Crystal record: TiMoC (P31m)

This crystal was built from HfMoC (P31m; itself made from Ta2N by substitution) by replacing Hf by Ti.

How was it computed?
Structure relaxed by PBEsol in the program VASP. Also run on that structure: r2SCAN (Quantum ESPRESSO). Relaxed separately: the machine-learned potential PET-MAD-S 1.6.

Computing times, on virtual CPUs of a shared server
Method | k-points | One run
PBEsol (VASP) | 7×7×7 | not given
r2SCAN (Quantum ESPRESSO) | 7×7×7 | 4.4 min on 6 CPUs
PET-MAD-S 1.6 | n/a | under 1 s on 1 CPU
One run is the wall time to compute the 9-atom cell from scratch, at fixed geometry with those k-points, plus any analysis of its bands, orbitals and charges, which differs between methods.

The density of states is a broadened average over interpolated bands, and can be 20% or more from the value at the Fermi level itself. The formation energy's elemental references include diamond-cubic C.

Where are the atoms?
data_TiMoC
_symmetry_space_group_name_H-M 'P31m'
_symmetry_Int_Tables_number 157
_cell_length_a 5.177
_cell_length_b 5.177
_cell_length_c 4.763
_cell_angle_alpha 90
_cell_angle_beta 90
_cell_angle_gamma 120
loop_
_atom_site_label
_atom_site_fract_x
_atom_site_fract_y
_atom_site_fract_z
C1 0.3333 0.6667 0.5006
C2 0 0 0.9989
Mo1 0 0.6626 0.2482
Ti1 0 0.3375 0.7517

What is known of its stability?
At 0 K, PET-MAD-S 1.6 finds no imaginary vibration in a supercell of 72 atoms.

What does the calculation predict?
Property | PBEsol | PET-MAD-S 1.6 | r2SCAN
Formation energy (eV/atom) | −0.556 | −0.583 | n/a
Volume per atom (Å³) | 12.29 | 12.65 | n/a
Bulk modulus (GPa) | n/a | 205 | n/a
Density of states at E_F (states/eV per atom) | 0.61 | n/a | 0.54

It has no band gap in PBEsol, and the states at the Fermi level are mainly Mo d and Ti d.